Relaxed structures: TaWMo2N4

One point defect at a time was put into TaWMo2N4: N vacancy (next to 1 Mo and 3 W); N vacancy (next to 1 Mo and 3 Ta); Mo-on-W antisite. The perfect cell has 32 atoms. Its lattice was held, and the atoms relaxed.

A neutral N vacancy (next to 1 Mo and 3 W) in TaWMo2N4 (P3m1), 32-atom cell, relaxed in PBEsol (Quantum ESPRESSO):
{"group": "P3m1", "cell": {"a": 5.979, "c": 12.301}, "sites": [["Mo", "1b", "1/3", "2/3", 0.1774], ["Mo", "1b", "1/3", "2/3", 0.6751], ["Mo", "3d", 0.3256, 0.1628, 0.1677], ["Mo", "3d", 0.331, 0.1655, 0.6767], ["N", "1a", 0, 0, 0.2649], ["N", "1a", 0, 0, 0.7713], ["N", "1b", "1/3", "2/3", 0.5167], ["N", "3d", 0.0018, 0.5009, 0.7673], ["N", "3d", 0.3388, 0.1694, 0.5163], ["N", "3d", 0.3533, 0.1766, 0.0085], ["N", "3d", 0.5061, 0.0121, 0.2592], ["Ta", "1a", 0, 0, 0.4267], ["Ta", "3d", 0.0026, 0.5013, 0.4203], ["W", "1a", 0, 0, 0.9319], ["W", "3d", 0.0205, 0.5103, 0.925]]}

A neutral N vacancy (next to 1 Mo and 3 Ta) in TaWMo2N4 (P3m1), 32-atom cell, relaxed in PBEsol (Quantum ESPRESSO):
{"group": "P3m1", "cell": {"a": 5.979, "c": 12.301}, "sites": [["Mo", "1a", 0, 0, 0.1753], ["Mo", "1a", 0, 0, 0.6575], ["Mo", "3d", 0.0068, 0.5034, 0.6753], ["Mo", "3d", 0.5013, 0.0025, 0.1746], ["N", "1a", 0, 0, 0.0121], ["N", "1c", "2/3", "1/3", 0.2733], ["N", "1c", "2/3", "1/3", 0.7615], ["N", "3d", 0.0149, 0.5074, 0.5156], ["N", "3d", 0.1495, 0.299, 0.7601], ["N", "3d", 0.1684, 0.3369, 0.2656], ["N", "3d", 0.5012, 0.0024, 0.012], ["Ta", "1c", "2/3", "1/3", 0.4352], ["Ta", "3d", 0.1622, 0.3243, 0.4265], ["W", "1c", "2/3", "1/3", 0.9201], ["W", "3d", 0.1663, 0.3327, 0.9198]]}

A neutral Mo-on-W antisite in TaWMo2N4 (P3m1), 32-atom cell, relaxed in PBEsol (Quantum ESPRESSO):
{"group": "P3m1", "cell": {"a": 5.979, "c": 12.301}, "sites": [["Mo", "1a", 0, 0, 0.9229], ["Mo", "1b", "1/3", "2/3", 0.1734], ["Mo", "1b", "1/3", "2/3", 0.6753], ["Mo", "3d", 0.3319, 0.1659, 0.6746], ["Mo", "3d", 0.3349, 0.1674, 0.1725], ["N", "1a", 0, 0, 0.2615], ["N", "1a", 0, 0, 0.7631], ["N", "1b", "1/3", "2/3", 0.013], ["N", "1b", "1/3", "2/3", 0.5169], ["N", "3d", 0.3313, 0.1656, 0.5163], ["N", "3d", 0.3373, 0.1687, 0.0125], ["N", "3d", 0.5001, 0.0003, 0.2634], ["N", "3d", 0.5011, 0.0022, 0.7639], ["Ta", "1a", 0, 0, 0.4222], ["Ta", "3d", 0.5001, 0.0002, 0.4243], ["W", "3d", 0.5001, 0.0002, 0.923]]}
